Relaxed structures: PuSe

In PuSe, one Pu atom in 16 was replaced by Hf, Ta or W. All runs used one cell of 32 atoms, in which the atoms and the lattice relaxed.

PuSe (Fm-3m), spin-polarized, relaxed in PBEsol:
{"group": "Fm-3m", "cell": {"a": 5.769}, "sites": [["Pu", "4a", 0, 0, 0], ["Se", "4b", 0, 0, 0.5]]}

PuSe (Fm-3m), spin-polarized, relaxed in r2SCAN:
{"group": "Fm-3m", "cell": {"a": 5.939}, "sites": [["Pu", "4a", 0, 0, 0], ["Se", "4b", 0, 0, 0.5]]}

Hf substituting for Pu in PuSe (Fm-3m), 1 in 16, spin-polarized, relaxed in PBEsol:
{"group": "Im-3m", "cell": {"a": 11.478}, "sites": [["Hf", "2a", 0, 0, 0], ["Pu", "6b", 0, 0, 0.5], ["Pu", "24h", 0, 0.2484, 0.2484], ["Se", "8c", 0.25, 0.25, 0.25], ["Se", "12d", 0, 0.25, 0.5], ["Se", "12e", 0, 0, 0.243]]}

Hf substituting for Pu in PuSe (Fm-3m), 1 in 16, spin-polarized, relaxed in r2SCAN:
{"group": "Im-3m", "cell": {"a": 11.801}, "sites": [["Hf", "2a", 0, 0, 0], ["Pu", "6b", 0, 0, 0.5], ["Pu", "24h", 0, 0.2489, 0.2489], ["Se", "8c", 0.25, 0.25, 0.25], ["Se", "12d", 0, 0.25, 0.5], ["Se", "12e", 0, 0, 0.241]]}

Ta substituting for Pu in PuSe (Fm-3m), 1 in 16, spin-polarized, relaxed in PBEsol:
{"group": "Im-3m", "cell": {"a": 11.461}, "sites": [["Pu", "6b", 0, 0, 0.5], ["Pu", "24h", 0, 0.2477, 0.2477], ["Se", "8c", 0.25, 0.25, 0.25], ["Se", "12d", 0, 0.25, 0.5], ["Se", "12e", 0, 0, 0.2402], ["Ta", "2a", 0, 0, 0]]}

W substituting for Pu in PuSe (Fm-3m), 1 in 16, spin-polarized, relaxed in PBEsol:
{"group": "Im-3m", "cell": {"a": 11.441}, "sites": [["Pu", "6b", 0, 0, 0.5], ["Pu", "24h", 0, 0.2478, 0.2478], ["Se", "8c", 0.25, 0.25, 0.25], ["Se", "12d", 0, 0.25, 0.5], ["Se", "12e", 0, 0, 0.238], ["W", "2a", 0, 0, 0]]}

W substituting for Pu in PuSe (Fm-3m), 1 in 16, spin-polarized, relaxed in r2SCAN:
{"group": "Im-3m", "cell": {"a": 11.782}, "sites": [["Pu", "6b", 0, 0, 0.5], ["Pu", "24h", 0, 0.2471, 0.2471], ["Se", "8c", 0.25, 0.25, 0.25], ["Se", "12d", 0, 0.25, 0.5], ["Se", "12e", 0, 0, 0.2373], ["W", "2a", 0, 0, 0]]}
